Al3InSb2As2 (Cmm2)

Al3InSb2As2 was derived from InSb (F-43m) by replacing 75% of the In by Al in an ordered pattern, then replacing 50% of the Sb by As in an ordered pattern.

Structure relaxed by PBE in the program VASP. Also run on that structure: G0W0@PBE (VASP). Relaxed separately: the machine-learned potential MACE-MPA-0 and r2SCAN (VASP).

Computing times, on virtual CPUs of a shared server
Method | k-points | One run
PBE (VASP) | 4×4×4 | 68 s on 1 CPU
r2SCAN (VASP) | 4×4×4 | 2.4 min on 1 CPU
HSE06+D3(BJ) (VASP) | 2×2×2 | 2.4 min on 1 CPU
G0W0@PBE (VASP) | 2×2×2 | 10 min on 12 CPUs
MACE-MPA-0 | n/a | under 1 s on 1 CPU
One run is the wall time to compute the 8-atom cell from scratch, at fixed geometry with those k-points, plus any analysis of its bands, orbitals and charges, which differs between methods.

The G0W0@PBE gap is rough, as its k-mesh is coarse.

Property | PBE | G0W0@PBE | MACE-MPA-0 | r2SCAN
Band gap (eV) | 0.43 | 0.96 | n/a | 0.88
Formation energy (eV/atom) | −0.250 | n/a | −0.251 | −0.369
Volume per atom (Å³) | 28.16 | n/a | 27.86 | 27.36
Bulk modulus (GPa) | 53 | n/a | 56 | n/a
Harmonic-mean electron mass (m_e) | 0.064 | n/a | n/a | 0.130
Harmonic-mean hole mass (m_e) | 0.14 | n/a | n/a | 0.20
Shear modulus (GPa) | 30 | n/a | 26 | n/a

In PBE the gap is direct in this ordered cell; the valence edge is mainly Sb p and As p.

At 0 K, PBE finds no imaginary vibration at the zone centre. Its PBE energy of mixing from Al3InSb4 and Al3InAs4 in the P-43m structure is +30 meV/atom.

Orthorhombic, Cmm2 (No. 35), with a = 8.581 Å, b = 8.622 Å, c = 6.089 Å
Al 2a (0, 0, 0.979), 4c (1/4, 1/4, 0.518)
In 2b (0, 1/2, 0.985)
As 4e (0, 0.241, 0.741)
Sb 4d (0.240, 0, 0.260)

Al has 2 As at 2.53 to 2.54 and 2 Sb at 2.67 to 2.68 Å; In has 2 As at 2.69 and 2 Sb at 2.79 Å.